Computed properties of BaSr5SO3Te2 (Cm)

BaSr5SO3Te2 was modelled from Ba6SSe3Te2 (C2/m) by replacing 83.3% of the Ba by Sr in an ordered pattern, then replacing Se by O.

Method
Our DFT code relaxed the cell in HSE06, with our DFT code's soft PAW datasets, plane waves to 600 eV, Gaussian smearing of 0.02 eV. That geometry also served for the hybrid DD-r2SCANH+SOC (our DFT code). A copy was also relaxed with r2SCAN (our DFT code).

Computing times, on virtual CPUs of a shared AMD EPYC server
Method | k-points | One run
HSE06 (our DFT code) | 6×3×6 | 2.6 min on 8 CPUs
HSE06 (VASP) | 4×2×4 | not given
r2SCAN (our DFT code) | 6×3×6 | 2.4 min on 2 CPUs
mBJ (VASP) | 6×3×6 | not given
DD-r2SCANH+SOC (our DFT code) | 3×2×3 | 4 min on 8 CPUs
One run is the wall time to compute the 12-atom cell from scratch, at fixed geometry with those k-points, plus any analysis of its bands, orbitals and charges, which differs between methods. One run of DD-r2SCANH+SOC (our DFT code) leaves out the run for its permittivity. Semilocal runs correct the energies, forces and stresses of HSE06 (VASP) for a coarse k-mesh, and a single run's time leaves them out.

An atom moved by 1.2 Å as the cell relaxed, so its bonds may not be those that it was built with. The cell's proportions changed by 25% as it relaxed. The formation energy's elemental references include the S8 molecule. DD-r2SCANH is a dielectric-dependent global hybrid on r2SCAN, whose share of exact exchange is 1/ε∞. By the cell's electronic permittivity in PBEsol, 1/ε∞ is 18.8%.

Structure
The crystal is monoclinic, Cm (No. 8), with a = 19.076 Å, b = 3.985 Å, c = 8.279 Å, β = 90.9°. Its sites are S 2a (0.0008, 0, 0.511); O 2a (0.0037, 0, 0.990), 2a (0.3782, 0, 0.770), 2a (0.6232, 0, 0.235); Te 2a (0.3070, 0, 0.253), 2a (0.6913, 0, 0.748); Sr 2a (0.1418, 0, 0.044), 2a (0.8561, 0, 0.951), 2a (0.1500, 0, 0.440), 2a (0.8505, 0, 0.561), 2a (0.5040, 0, 0.777); Ba 2a (0.4933, 0, 0.221).

Stability
At 0 K, PBEsol in our DFT code finds no imaginary vibration at the zone centre.

Properties
Band gap (eV): HSE06 gives 1.99, r2SCAN gives 1.59, DD-r2SCANH+SOC gives 2.52
Formation energy (eV/atom): HSE06 gives −2.253, r2SCAN gives −2.411
Volume per atom (Å³): HSE06 gives 26.22, r2SCAN gives 26.32
Harmonic-mean hole mass (m_e): r2SCAN gives 0.46

In HSE06 the gap is indirect; the valence edge is mainly Te p; the conduction edge is mainly Sr d.